Relaxed structures: Hf2ZrTiO8

In Hf2ZrTiO8, every Zr atom was replaced by V, Ge or Ta. Each began in the structure of Hf2ZrTiO8, and the atoms and the lattice relaxed within its symmetry.

Hf2GeTiO8 (Pmm2), unstable to distortion according to a learned potential, relaxed in PBEsol:
{"group": "Pmm2", "cell": {"a": 3.391, "b": 3.507, "c": 10.489}, "sites": [["Ge", "1a", 0, 0, 0.5006], ["Hf", "1a", 0, 0, 0.0064], ["Hf", "1d", 0.5, 0.5, 0.7474], ["O", "1b", 0, 0.5, 0.0977], ["O", "1b", 0, 0.5, 0.3307], ["O", "1b", 0, 0.5, 0.5788], ["O", "1b", 0, 0.5, 0.8452], ["O", "1c", 0.5, 0, 0.1683], ["O", "1c", 0.5, 0, 0.415], ["O", "1c", 0.5, 0, 0.6544], ["O", "1c", 0.5, 0, 0.906], ["Ti", "1d", 0.5, 0.5, 0.2494]]}

Hf2GeTiO8 (Pmm2), held on the lattice of Hf2ZrTiO8, relaxed in PBEsol:
{"group": "Pmm2", "cell": {"a": 3.525, "b": 3.526, "c": 10.311}, "sites": [["Ge", "1a", 0, 0, 0.4961], ["Hf", "1a", 0, 0, 0.0042], ["Hf", "1d", 0.5, 0.5, 0.7486], ["O", "1b", 0, 0.5, 0.0979], ["O", "1b", 0, 0.5, 0.3326], ["O", "1b", 0, 0.5, 0.5798], ["O", "1b", 0, 0.5, 0.844], ["O", "1c", 0.5, 0, 0.1691], ["O", "1c", 0.5, 0, 0.4125], ["O", "1c", 0.5, 0, 0.6552], ["O", "1c", 0.5, 0, 0.9082], ["Ti", "1d", 0.5, 0.5, 0.2518]]}
